Relaxed structures: PtSbSe

Films of PtSbSe with (001) faces were cut to different thicknesses. Each has the bulk's composition, and bare surfaces. The in-plane lattice was held at the bulk's, and all atoms relaxed.

The (001) surface of PtSbSe (P213), 6.3 Å film, relaxed in PBEsol:
12
Lattice="6.331 0 0 0 6.331 0 0 0 17.7677" pbc="T T F"
Sb 0.862 3.996 6.498
Se 3.989 5.471 6.629
Pt 6.24 6.261 7.435
Pt 3.171 3.248 7.458
Se 5.543 2.389 7.844
Sb 2.353 0.802 7.894
Se 2.378 3.942 9.923
Sb 5.519 5.529 9.874
Pt 3.075 0.07 10.333
Pt 0.006 3.083 10.31
Se 0.823 0.86 11.139
Sb 4.027 2.335 11.27

The (001) surface of PtSbSe (P213), 9.5 Å film, relaxed in PBEsol:
18
Lattice="6.331 0 0 0 6.331 0 0 0 20.9336" pbc="T T F"
Sb 1.116 3.999 6.478
Se 4.246 5.467 6.631
Pt 0.189 6.276 7.44
Pt 3.432 3.248 7.475
Sb 2.607 0.782 7.931
Se 5.809 2.421 7.951
Se 2.381 3.978 9.75
Sb 5.563 5.563 9.761
Pt 0.035 3.157 10.477
Pt 3.13 6.322 10.457
Se 0.785 0.813 11.183
Sb 3.934 2.398 11.172
Sb 0.558 3.947 13.003
Se 3.687 5.587 12.983
Pt 6.065 0.083 13.458
Pt 2.977 3.11 13.493
Se 5.25 2.301 14.303
Sb 2.05 0.834 14.456

The (001) surface of PtSbSe (P213), 12.7 Å film, relaxed in PBEsol:
24
Lattice="6.331 0 0 0 6.331 0 0 0 24.0994" pbc="T T F"
Sb 0.989 3.99 6.458
Se 4.095 5.48 6.598
Pt 3.31 3.242 7.45
Pt 0.076 6.281 7.405
Sb 2.482 0.776 7.937
Se 5.683 2.429 7.929
Sb 5.434 5.538 9.711
Se 2.237 3.971 9.754
Pt 6.224 3.154 10.502
Pt 3.009 6.311 10.486
Sb 3.814 2.394 11.211
Se 0.633 0.774 11.267
Se 3.799 5.557 12.832
Sb 0.648 3.937 12.889
Pt 6.175 0.02 13.613
Pt 3.058 3.177 13.598
Se 5.403 2.36 14.345
Sb 2.269 0.793 14.389
Se 2.518 3.902 16.17
Sb 5.647 5.555 16.162
Pt 0.145 3.089 16.65
Pt 3.241 0.05 16.694
Se 0.929 0.851 17.501
Sb 4.154 2.341 17.641
